Hexagonal DyNi4B from first principles

The starting structure is Materials Project mp-1102346.

VASP relaxed the atoms and the lattice in PBE, with PBE PAW potentials (B, Ni_pv, Dy_3), a 520 eV cutoff, Gaussian smearing of 0.1 eV and 6×6×4 k-points along the computed cell's own vectors. The spins are collinear and spin–orbit coupling is left out, so no moment has an orbital part. An atom's moment is the part within a sphere round it, so the atoms' moments needn't add up to the cell's.

Computing times, on virtual CPUs of a shared Intel Xeon server
Method | k-points | Work | Runs | Total CPU time
PBE (VASP) | 6×6×4 | 1 cell of 12 atoms, relaxed | 7 | 8.1 h
A total includes any relaxation, mostly from another method's geometry, and further runs for band edges, spin states, other properties or references, whose cells and meshes can differ.

The 4f electrons of Dy are frozen in the core, as in Dy³⁺, so no computed moment includes theirs. By Hund's rules the free ion has 10 μB, from spin and orbit together, and a crystal's field can lower that. The PBE formation energy is against the pure elements, each relaxed by the same method, and has no fitted corrections. In a test on known compounds, such values lay typically 0.05 eV per atom from measured enthalpies, and over 0.18 in one case of ten. It doesn't show whether the crystal is stable against other compounds.

Net spin moment of the 12-atom cell, without the 4f electrons of Dy: PBE gives 0.00 μB
Formation energy: PBE gives −0.501 eV/atom
Volume: PBE gives 12.34 Å³ per atom

In PBE the state given has no atom with a moment of 0.1 μB or more, and no gap or one of under 0.1 eV. Its spins started with sizes of 1.5 μB on Ni. The crystal was first relaxed from a start with parallel spins, and two other patterns of signs were then tried at that geometry. Both ended with much the same moments as the first. An order that wasn't tried may lie lower. The relaxation kept the symmetry of the atoms and their starting spins. Any distortions of under 0.02 Å were then averaged out. The crystal started in the space group Cmmm and ended in P6/mmm.

The crystal is hexagonal, P6/mmm (No. 191), with a = 4.962 Å, c = 6.944 Å. These and the sites are of the conventional cell, and the computed one has 12 atoms.

Element | Site | Position | Spin moment in PBE, without the 4f electrons of Dy (μB)
B | 2d | 1/3, 2/3, 1/2 | 0.00
Ni | 2c | 1/3, 2/3, 0 | 0.00
Ni | 6i | 0, 1/2, 0.2921 | 0.00
Dy | 1a | 0, 0, 0 | 0.00
Dy | 1b | 0, 0, 1/2 | 0.00